Crystal record: CsRbLi2S2 (P4mm)

CsRbLi2S2 was built from CsRbLi2Se2 (P4mm) by replacing Se by S.

Method
Our DFT code relaxed the cell in r2SCAN, with our DFT code's soft PAW datasets, plane waves to 500 eV, Gaussian smearing of 0.02 eV. A copy was also relaxed with the hybrid HSE06 (our DFT code), PBEsol (our DFT code) and the machine-learned potential PET-OMat-S.

Computing times, on virtual CPUs of a shared AMD EPYC server
Method | k-points | One run
r2SCAN (our DFT code) | 6×6×4 | 34 s on 1 CPU
PBEsol (our DFT code) | 6×6×4 | 16 s on 1 CPU
r2SCAN+D3(BJ)-ATM (our DFT code) | 6×6×4 | 20 s on 1 CPU
PBE0 (VASP) | 4×4×2 | not given
HSE06 (our DFT code) | 4×4×2 | 37 s on 1 CPU
PET-OMat-S | n/a | under 1 s on 1 CPU
One run is the wall time to compute the 6-atom cell from scratch, at fixed geometry with those k-points, plus any analysis of its bands, orbitals and charges, which differs between methods. Semilocal runs correct the energies, forces and stresses of PBE0 (VASP) and HSE06 (our DFT code) for a coarse k-mesh, and a single run's time leaves them out.

The formation energy's elemental references include the S8 molecule. The HSE06 k-mesh is coarse, which can put its gap about 0.05 eV off.

Properties
Property | r2SCAN | HSE06 | PBEsol | PET-OMat-S
Band gap (eV) | 3.32 | 3.67 | 2.80 | n/a
Formation energy (eV/atom) | −1.398 | −1.283 | −1.236 | −1.190
Volume per atom (Å³) | 24.97 | 25.09 | 24.05 | 25.69
Mean static permittivity | 8.4 | n/a | 8.9 | n/a
Bulk modulus (GPa) | n/a | 21 | 23 | 18
Harmonic-mean electron mass (m_e) | n/a | 0.345 | 0.323 | n/a
Harmonic-mean hole mass (m_e) | 1.18 | 1.09 | 1.07 | n/a
Mean electronic permittivity | 3.68 | n/a | 4.11 | n/a
Shear modulus (GPa) | n/a | 14 | 15 | 13
Debye temperature from elasticity (K) | n/a | 231 | 239 | 226
Highest TO phonon at Γ (cm⁻¹) | 390 | 390 | 388 | 364

In r2SCAN the valence edge is mainly S p. The cohesive energies that follow leave out zero-point motion and spin-orbit coupling. Auxiliary-field quantum Monte Carlo (AFQMC, in our DFT code with VASP) gives a cohesive energy of 3.23 ± 0.05 eV/atom at the r2SCAN geometry, while PBEsol gives 3.18, r2SCAN gives 3.13, Hartree-Fock gives 2.09 and the RPA on Hartree-Fock's orbitals gives 2.98.

Stability
At 0 K, r2SCAN finds no imaginary vibration at the zone centre.

Structure
The crystal is tetragonal, P4mm (No. 99), with a = 4.433 Å, c = 7.624 Å. Its sites are Li 2c (0, 1/2, 0.649); S 1a (0, 0, 0.480), 1b (1/2, 1/2, 0.812); Rb 1b (1/2, 1/2, 0.325); Cs 1a (0, 0, 0.001).